Relaxed structures: VTaGe4

A uniaxial stress strained VTaGe4 along [001]. Positive strain is tensile. Indices refer to the conventional cell of the ordered crystal (Pmc21). The atoms and the rest of the lattice relaxed, so that the only stress is the imposed one.

VTaGe4 (Pmc21), -1% uniaxial strain along [001], relaxed in r2SCAN (VASP):
{"group": "Pmc2_1", "cell": {"a": 3.466, "b": 8.744, "c": 6.318}, "sites": [["Ge", "2a", 0, 0.1976, 0.3692], ["Ge", "2a", 0, 0.3783, 0.9227], ["Ge", "2b", 0.5, 0.1085, 0.0719], ["Ge", "2b", 0.5, 0.2833, 0.6362], ["Ta", "2b", 0.5, 0.4211, 0.2474], ["V", "2a", 0, 0.0777, 0.7527]]}

VTaGe4 (Pmc21), -1% uniaxial strain along [001], relaxed in PBEsol (GPAW):
{"group": "Pmc2_1", "cell": {"a": 3.442, "b": 8.713, "c": 6.309}, "sites": [["Ge", "2a", 0, 0.1969, 0.3682], ["Ge", "2a", 0, 0.3771, 0.926], ["Ge", "2b", 0.5, 0.1082, 0.0681], ["Ge", "2b", 0.5, 0.2838, 0.6367], ["Ta", "2b", 0.5, 0.4215, 0.2489], ["V", "2a", 0, 0.0777, 0.752]]}

VTaGe4 (Pmc21), +1% uniaxial strain along [001], relaxed in r2SCAN (VASP):
{"group": "Pmc2_1", "cell": {"a": 3.436, "b": 8.72, "c": 6.446}, "sites": [["Ge", "2a", 0, 0.1963, 0.3705], ["Ge", "2a", 0, 0.3765, 0.9246], ["Ge", "2b", 0.5, 0.1103, 0.0705], ["Ge", "2b", 0.5, 0.2846, 0.6344], ["Ta", "2b", 0.5, 0.4205, 0.2476], ["V", "2a", 0, 0.0787, 0.7523]]}

VTaGe4 (Pmc21), +1% uniaxial strain along [001], relaxed in PBEsol (GPAW):
{"group": "Pmc2_1", "cell": {"a": 3.409, "b": 8.693, "c": 6.436}, "sites": [["Ge", "2a", 0, 0.1954, 0.3696], ["Ge", "2a", 0, 0.3754, 0.9279], ["Ge", "2b", 0.5, 0.1096, 0.0666], ["Ge", "2b", 0.5, 0.2853, 0.635], ["Ta", "2b", 0.5, 0.4208, 0.2492], ["V", "2a", 0, 0.0787, 0.7518]]}

VTaGe4 (Pmc21), +2% uniaxial strain along [001], relaxed in r2SCAN (VASP):
{"group": "Pmc2_1", "cell": {"a": 3.423, "b": 8.709, "c": 6.51}, "sites": [["Ge", "2a", 0, 0.1958, 0.3711], ["Ge", "2a", 0, 0.3757, 0.9254], ["Ge", "2b", 0.5, 0.111, 0.0697], ["Ge", "2b", 0.5, 0.285, 0.6338], ["Ta", "2b", 0.5, 0.4203, 0.2477], ["V", "2a", 0, 0.0791, 0.7523]]}

VTaGe4 (Pmc21), +2% uniaxial strain along [001], relaxed in PBEsol (GPAW):
{"group": "Pmc2_1", "cell": {"a": 3.395, "b": 8.682, "c": 6.5}, "sites": [["Ge", "2a", 0, 0.1949, 0.3701], ["Ge", "2a", 0, 0.3749, 0.9287], ["Ge", "2b", 0.5, 0.1101, 0.0658], ["Ge", "2b", 0.5, 0.2859, 0.6344], ["Ta", "2b", 0.5, 0.4205, 0.2493], ["V", "2a", 0, 0.0791, 0.7517]]}

VTaGe4 (Pmc21), +2% uniaxial strain along [001], other dimensions held, relaxed in r2SCAN (VASP):
{"group": "Pmc2_1", "cell": {"a": 3.452, "b": 8.73, "c": 6.51}, "sites": [["Ge", "2a", 0, 0.1964, 0.3709], ["Ge", "2a", 0, 0.3772, 0.9249], ["Ge", "2b", 0.5, 0.1104, 0.0704], ["Ge", "2b", 0.5, 0.2848, 0.634], ["Ta", "2b", 0.5, 0.4202, 0.2473], ["V", "2a", 0, 0.079, 0.7524]]}

VTaGe4 (Pmc21), +2% uniaxial strain along [001], other dimensions held, relaxed in PBEsol (GPAW):
{"group": "Pmc2_1", "cell": {"a": 3.425, "b": 8.703, "c": 6.5}, "sites": [["Ge", "2a", 0, 0.1955, 0.3701], ["Ge", "2a", 0, 0.3762, 0.9282], ["Ge", "2b", 0.5, 0.1098, 0.0665], ["Ge", "2b", 0.5, 0.2855, 0.6346], ["Ta", "2b", 0.5, 0.4204, 0.2488], ["V", "2a", 0, 0.0791, 0.7519]]}
